Relaxed structures: InTaO4

In InTaO4, one Ta atom in 4 was replaced by Nb or Mo. All runs used one cell of 24 atoms, in which the atoms and the lattice relaxed.

Nb substituting for Ta in InTaO4 (P2/c), 1 in 4, relaxed in HSE06:
24
Lattice="-4.7152 0 -5.162 4.9619 0 -5.1516 4.8386 -5.7963 0.0052" pbc="T T T"
Ta 2.639 -3.898 -9.03
In 0.216 -1.023 -9.024
O 3.872 -5.093 -8.241
O 3.645 -2.296 -8.064
O 1.565 -3.499 -7.404
O 1.33 -0.708 -7.218
In 4.996 -4.763 -6.442
Ta 2.573 -1.902 -6.443
O -1.03 -0.711 -5.673
O 3.817 -0.708 -5.669
O -1.252 -3.503 -5.483
O 3.581 -3.499 -5.483
O 1.502 -2.296 -4.822
O 6.344 -2.299 -4.826
O 1.275 -5.093 -4.646
O 6.108 -5.094 -4.637
Ta 2.508 -3.898 -3.856
In 0.093 -1.025 -3.868
O 3.754 -5.094 -3.088
O 3.518 -2.299 -2.898
O 1.437 -3.503 -2.252
O 1.215 -0.711 -2.062
In 4.866 -4.763 -1.282
Nb 2.45 -1.876 -1.287

Nb substituting for Ta in InTaO4 (P2/c), 1 in 4, relaxed in PBEsol:
24
Lattice="-4.721 0 -5.1654 4.9591 0 -5.1468 4.84 -5.8005 0.0093" pbc="T T T"
Ta 2.632 -3.901 -9.026
In 0.208 -1.025 -9.023
O 3.864 -5.106 -8.236
O 3.643 -2.306 -8.06
O 1.555 -3.494 -7.402
O 1.327 -0.699 -7.216
In 4.992 -4.766 -6.436
Ta 2.569 -1.903 -6.44
O -1.034 -0.699 -5.672
O 3.811 -0.699 -5.665
O -1.253 -3.497 -5.483
O 3.582 -3.494 -5.479
O 1.495 -2.306 -4.821
O 6.336 -2.31 -4.818
O 1.274 -5.106 -4.645
O 6.11 -5.107 -4.631
Ta 2.506 -3.901 -3.855
In 0.089 -1.028 -3.867
O 3.749 -5.107 -3.084
O 3.523 -2.31 -2.897
O 1.431 -3.497 -2.251
O 1.212 -0.699 -2.062
In 4.866 -4.766 -1.279
Nb 2.45 -1.88 -1.284

Nb substituting for Ta in InTaO4 (P2/c), 1 in 4, relaxed in r2SCAN:
24
Lattice="-4.7251 0 -5.1716 4.9669 0 -5.1563 4.846 -5.7986 0.0077" pbc="T T T"
Ta 2.638 -3.906 -9.039
In 0.212 -1.026 -9.037
O 3.871 -5.106 -8.248
O 3.651 -2.302 -8.07
O 1.559 -3.497 -7.416
O 1.331 -0.699 -7.229
Ta 2.574 -1.897 -6.451
In 5.002 -4.762 -6.448
O -1.032 -0.697 -5.678
O 3.817 -0.699 -5.674
O -1.251 -3.501 -5.485
O 3.589 -3.497 -5.486
O 1.498 -2.302 -4.832
O 6.344 -2.306 -4.83
O 1.277 -5.106 -4.654
O 6.119 -5.105 -4.641
Ta 2.51 -3.906 -3.863
In 0.091 -1.03 -3.873
O 3.754 -5.105 -3.09
O 3.53 -2.306 -2.901
O 1.432 -3.501 -2.261
O 1.213 -0.697 -2.068
In 4.872 -4.762 -1.283
Nb 2.453 -1.871 -1.287

Mo substituting for Ta in InTaO4 (P2/c), 1 in 4, spin-polarized, relaxed in HSE06:
24
Lattice="-4.7054 0 -5.1246 4.9777 0 -5.1379 4.8416 -5.7943 -0.0066" pbc="T T T"
Ta 2.666 -3.899 -9
In 0.238 -1.032 -8.98
O 3.895 -5.093 -8.223
O 3.658 -2.294 -8.036
O 1.585 -3.489 -7.382
O 1.349 -0.701 -7.191
In 5.006 -4.752 -6.423
Ta 2.591 -1.895 -6.417
O -1.015 -0.712 -5.682
O 3.833 -0.701 -5.644
O 3.597 -3.489 -5.453
O -1.228 -3.484 -5.446
O 6.343 -2.31 -4.865
O 1.524 -2.294 -4.798
O 1.287 -5.093 -4.612
O 6.12 -5.101 -4.628
Ta 2.516 -3.899 -3.835
In 0.102 -1.039 -3.848
O 3.768 -5.101 -3.082
O 3.544 -2.31 -2.845
O 1.432 -3.484 -2.25
O 1.219 -0.712 -2.015
In 4.881 -4.752 -1.287
Mo 2.455 -1.893 -1.286

Mo substituting for Ta in InTaO4 (P2/c), 1 in 4, spin-polarized, relaxed in PBEsol:
24
Lattice="-4.7061 0 -5.1474 4.9761 0 -5.1585 4.8411 -5.7885 -0.0056" pbc="T T T"
Ta 2.652 -3.886 -9.034
In 0.236 -1.021 -9.018
O 3.889 -5.087 -8.255
O 3.661 -2.301 -8.062
O 1.575 -3.485 -7.412
O 1.348 -0.687 -7.209
In 5.007 -4.751 -6.452
Ta 2.589 -1.894 -6.444
O -1.023 -0.73 -5.695
O 3.831 -0.687 -5.679
O -1.242 -3.478 -5.483
O 3.604 -3.485 -5.476
O 6.349 -2.294 -4.856
O 1.517 -2.301 -4.826
O 1.29 -5.087 -4.633
O 6.113 -5.1 -4.644
Ta 2.527 -3.886 -3.854
In 0.101 -1.041 -3.865
O 3.772 -5.1 -3.097
O 3.535 -2.294 -2.884
O 1.444 -3.478 -2.247
O 1.226 -0.73 -2.034
In 4.878 -4.751 -1.288
Mo 2.454 -1.906 -1.291

Mo substituting for Ta in InTaO4 (P2/c), 1 in 4, spin-polarized, relaxed in r2SCAN:
24
Lattice="-4.7168 0 -5.1341 4.9836 0 -5.1418 4.8502 -5.797 -0.0038" pbc="T T T"
Ta 2.667 -3.909 -9.007
In 0.233 -1.037 -8.991
O 3.895 -5.108 -8.229
O 3.663 -2.301 -8.04
O 1.578 -3.485 -7.395
O 1.349 -0.692 -7.2
In 5.013 -4.75 -6.427
Ta 2.592 -1.889 -6.424
O -1.018 -0.697 -5.684
O 3.835 -0.692 -5.649
O 3.606 -3.485 -5.454
O -1.226 -3.482 -5.446
O 6.345 -2.317 -4.87
O 1.52 -2.301 -4.809
O 1.289 -5.108 -4.62
O 6.133 -5.112 -4.631
In 0.1 -1.046 -3.853
Ta 2.516 -3.909 -3.842
O 3.768 -5.112 -3.084
O 3.555 -2.317 -2.845
O 1.426 -3.482 -2.261
O 1.218 -0.697 -2.023
In 4.887 -4.75 -1.288
Mo 2.458 -1.888 -1.286
